Crystal record: In2CTe (R-3m)

The starting structure is that of InSb (Fm-3m), with Sb replaced by equal parts of C and Te in one ordered arrangement.

How was it computed?
The geometry is from PBE (VASP, 520 eV cutoff) under symmetry constraints. Values from the machine-learned potential PET-OMAD-S follow a separate relaxation.

Computing times, on virtual CPUs of a shared server
Method | k-points | One run
PBE (VASP) | 11×11×11 | 2 min on 1 CPU
SCAN (VASP) | 11×11×11 | 7 min on 2 CPUs
PET-OMAD-S | n/a | under 1 s on 1 CPU
One run is the wall time to compute the 4-atom cell from scratch, at fixed geometry with those k-points, plus any analysis of its bands, orbitals and charges, which differs between methods.

A machine-learned potential finds that this structure, once disturbed, distorts and gains at least 154 meV per atom. The density of states is a broadened average over interpolated bands, and can be 20% or more from the value at the Fermi level itself. The formation energy's elemental references include diamond-cubic C. The Fermi velocity is from interpolated bands, which at times puts it 10 to 20% too low. The k-mesh alone can make changes of about 3% in the density of states, so its trend here is hardly resolved.

Where are the atoms?
{"space_group": "R-3m (No. 166, hexagonal axes)", "abc_angstrom": [3.692, 3.692, 21.28], "angles": [90, 90, 120], "sites": [["C", "3b", 0, 0, 0.5], ["In", "6c", 0, 0, 0.2234], ["Te", "3a", 0, 0, 0]]}

What does the calculation predict?
Property | Method and value
Formation energy (eV/atom) | PBE gives 0.638, PET-OMAD-S gives 0.613
Volume per atom (Å³) | PBE gives 20.94, PET-OMAD-S gives 19.90
Bulk modulus (GPa) | PET-OMAD-S gives 80
Density of states at E_F (states/eV per atom) | PBE gives 0.34
Mean Fermi velocity (10⁵ m/s) | PBE gives 7.9

It has no band gap in PBE, and the states at the Fermi level are mainly Te p and In s.

What is known of its stability?
At 0 K, PET-OMAD-S finds it unstable, with imaginary vibration in a supercell of 16 atoms (down to 34i cm⁻¹). In PBE it is unstable against its elements.